Relaxed structures: TaNbO5

A uniaxial stress strained TaNbO5 along [001]. Positive strain is tensile. Indices refer to the conventional cell of the ordered crystal (Pmn21). The atoms and the rest of the lattice relaxed, so that the only stress is the imposed one.

TaNbO5 (Pmn21), relaxed in r2SCAN (VASP):
{"group": "Pmn2_1", "cell": {"a": 3.835, "b": 3.918, "c": 12.982}, "sites": [["Nb", "2a", 0, 0.9425, 0.1448], ["O", "2a", 0, 0.0043, 0.3156], ["O", "2a", 0, 0.0047, 0.6855], ["O", "2a", 0, 0.4856, 0.8517], ["O", "2a", 0, 0.486, 0.1496], ["O", "2a", 0, 0.9897, 0.0002], ["Ta", "2a", 0, 0.9571, 0.8527]]}

TaNbO5 (Pmn21), relaxed in PBEsol (GPAW):
{"group": "Pmn2_1", "cell": {"a": 3.831, "b": 3.915, "c": 12.907}, "sites": [["Nb", "2a", 0, 0.9388, 0.1451], ["O", "2a", 0, 0.0045, 0.3153], ["O", "2a", 0, 0.0047, 0.6849], ["O", "2a", 0, 0.4844, 0.8518], ["O", "2a", 0, 0.487, 0.1502], ["O", "2a", 0, 0.9891, 0.0007], ["Ta", "2a", 0, 0.9581, 0.852]]}

TaNbO5 (Pmn21), -3% uniaxial strain along [001], relaxed in r2SCAN (VASP):
{"group": "Pmn2_1", "cell": {"a": 3.885, "b": 3.95, "c": 12.593}, "sites": [["Nb", "2a", 0, 0.9268, 0.1475], ["O", "2a", 0, 0.0102, 0.3179], ["O", "2a", 0, 0.0109, 0.6831], ["O", "2a", 0, 0.4772, 0.1514], ["O", "2a", 0, 0.4774, 0.8493], ["O", "2a", 0, 0.9874, 0.0004], ["Ta", "2a", 0, 0.9393, 0.8504]]}

TaNbO5 (Pmn21), -3% uniaxial strain along [001], relaxed in PBEsol (GPAW):
{"group": "Pmn2_1", "cell": {"a": 3.882, "b": 3.943, "c": 12.519}, "sites": [["Nb", "2a", 0, 0.924, 0.1478], ["O", "2a", 0, 0.0105, 0.3181], ["O", "2a", 0, 0.0112, 0.6823], ["O", "2a", 0, 0.476, 0.8492], ["O", "2a", 0, 0.4785, 0.1519], ["O", "2a", 0, 0.9874, 0.001], ["Ta", "2a", 0, 0.9405, 0.8497]]}

TaNbO5 (Pmn21), -1.5% uniaxial strain along [001], relaxed in r2SCAN (VASP):
{"group": "Pmn2_1", "cell": {"a": 3.86, "b": 3.933, "c": 12.787}, "sites": [["Nb", "2a", 0, 0.9356, 0.1461], ["O", "2a", 0, 0.007, 0.6844], ["O", "2a", 0, 0.0078, 0.3167], ["O", "2a", 0, 0.4808, 0.8504], ["O", "2a", 0, 0.4824, 0.1506], ["O", "2a", 0, 0.9882, 0.0003], ["Ta", "2a", 0, 0.9474, 0.8515]]}

TaNbO5 (Pmn21), -1.5% uniaxial strain along [001], relaxed in PBEsol (GPAW):
{"group": "Pmn2_1", "cell": {"a": 3.858, "b": 3.928, "c": 12.713}, "sites": [["Nb", "2a", 0, 0.9317, 0.1465], ["O", "2a", 0, 0.0071, 0.3166], ["O", "2a", 0, 0.0078, 0.6837], ["O", "2a", 0, 0.4805, 0.8504], ["O", "2a", 0, 0.483, 0.1511], ["O", "2a", 0, 0.9881, 0.0009], ["Ta", "2a", 0, 0.9496, 0.8508]]}

TaNbO5 (Pmn21), +1.5% uniaxial strain along [001], relaxed in r2SCAN (VASP):
{"group": "Pmn2_1", "cell": {"a": 3.807, "b": 3.907, "c": 13.177}, "sites": [["Nb", "2a", 0, 0.9491, 0.1434], ["O", "2a", 0, 0.002, 0.6864], ["O", "2a", 0, 0.0025, 0.3146], ["O", "2a", 0, 0.4884, 0.853], ["O", "2a", 0, 0.4897, 0.1486], ["O", "2a", 0, 0.9907, 0.0001], ["Ta", "2a", 0, 0.9643, 0.8538]]}

TaNbO5 (Pmn21), +1.5% uniaxial strain along [001], relaxed in PBEsol (GPAW):
{"group": "Pmn2_1", "cell": {"a": 3.804, "b": 3.905, "c": 13.1}, "sites": [["Nb", "2a", 0, 0.9448, 0.1438], ["O", "2a", 0, 0.0021, 0.686], ["O", "2a", 0, 0.0024, 0.3141], ["O", "2a", 0, 0.4877, 0.8533], ["O", "2a", 0, 0.4906, 0.149], ["O", "2a", 0, 0.9904, 0.0006], ["Ta", "2a", 0, 0.9657, 0.8532]]}

TaNbO5 (Pmn21), +3% uniaxial strain along [001], relaxed in r2SCAN (VASP):
{"group": "Pmn2_1", "cell": {"a": 3.779, "b": 3.897, "c": 13.372}, "sites": [["Nb", "2a", 0, 0.9552, 0.1421], ["O", "2a", 0, 0.001, 0.3139], ["O", "2a", 0, 0.4911, 0.8544], ["O", "2a", 0, 0.4931, 0.1474], ["O", "2a", 0, 0.9922, 0], ["O", "2a", 0, 0.9996, 0.687], ["Ta", "2a", 0, 0.9714, 0.8551]]}

TaNbO5 (Pmn21), +3% uniaxial strain along [001], relaxed in PBEsol (GPAW):
{"group": "Pmn2_1", "cell": {"a": 3.775, "b": 3.897, "c": 13.293}, "sites": [["Nb", "2a", 0, 0.9502, 0.1424], ["O", "2a", 0, 0.0008, 0.3131], ["O", "2a", 0, 0.4906, 0.8548], ["O", "2a", 0, 0.4938, 0.1478], ["O", "2a", 0, 0.9918, 0.0005], ["O", "2a", 0, 0.9998, 0.6868], ["Ta", "2a", 0, 0.9726, 0.8544]]}

TaNbO5 (Pmn21), +3% uniaxial strain along [001], other dimensions held, relaxed in r2SCAN (VASP):
{"group": "Pmn2_1", "cell": {"a": 3.835, "b": 3.918, "c": 13.372}, "sites": [["Nb", "2a", 0, 0.9541, 0.1425], ["O", "2a", 0, 0.0003, 0.6867], ["O", "2a", 0, 0.0024, 0.3149], ["O", "2a", 0, 0.4916, 0.8536], ["O", "2a", 0, 0.4955, 0.148], ["O", "2a", 0, 0.9919, 0.0001], ["Ta", "2a", 0, 0.9672, 0.8542]]}

TaNbO5 (Pmn21), +3% uniaxial strain along [001], other dimensions held, relaxed in PBEsol (GPAW):
{"group": "Pmn2_1", "cell": {"a": 3.831, "b": 3.915, "c": 13.293}, "sites": [["Nb", "2a", 0, 0.9501, 0.1429], ["O", "2a", 0, 0.0006, 0.6866], ["O", "2a", 0, 0.002, 0.3142], ["O", "2a", 0, 0.4913, 0.8539], ["O", "2a", 0, 0.4966, 0.1484], ["O", "2a", 0, 0.9918, 0.0006], ["Ta", "2a", 0, 0.9699, 0.8534]]}
